Relaxed structures: NbMoCN

One point defect at a time was put into NbMoCN: N vacancy; Nb-on-Mo antisite. The perfect cell has 36 atoms. Its lattice was held, and the atoms relaxed.

A neutral N vacancy in NbMoCN (P3m1), 36-atom cell, relaxed in PBE (Quantum ESPRESSO):
{"group": "R3m", "cell": {"a": 8.796, "c": 17.345}, "sites": [["C", "9b", 0.1105, 0.221, 0.4755], ["C", "9b", 0.1108, 0.2217, 0.1417], ["C", "9b", 0.1109, 0.5554, 0.4746], ["Mo", "9b", 0.2153, 0.4306, 0.2191], ["Mo", "9b", 0.2196, 0.4392, 0.8877], ["Mo", "9b", 0.2221, 0.4443, 0.5548], ["N", "3a", 0, 0, 0.3048], ["N", "3a", 0, 0, 0.9711], ["N", "18c", 0.0052, 0.337, 0.3041], ["Nb", "9b", 0.2194, 0.4388, 0.3905], ["Nb", "9b", 0.2197, 0.1098, 0.3881], ["Nb", "9b", 0.2211, 0.4423, 0.7217]]}

A neutral Nb-on-Mo antisite in NbMoCN (P3m1), 36-atom cell, relaxed in PBE (Quantum ESPRESSO):
{"group": "R3m", "cell": {"a": 8.796, "c": 17.345}, "sites": [["C", "9b", 0.2203, 0.4407, 0.6969], ["C", "9b", 0.2212, 0.1106, 0.6969], ["C", "9b", 0.2222, 0.4444, 0.0304], ["Mo", "3a", 0, 0, 0.4429], ["Mo", "3a", 0, 0, 0.7763], ["Mo", "18c", 0.0031, 0.3336, 0.443], ["N", "9b", 0.1096, 0.5548, 0.8599], ["N", "9b", 0.1108, 0.2217, 0.5268], ["N", "9b", 0.111, 0.5555, 0.5271], ["Nb", "3a", 0, 0, 0.1112], ["Nb", "3a", 0, 0, 0.278], ["Nb", "3a", 0, 0, 0.6105], ["Nb", "3a", 0, 0, 0.9443], ["Nb", "18c", 0.0001, 0.3339, 0.6108]]}
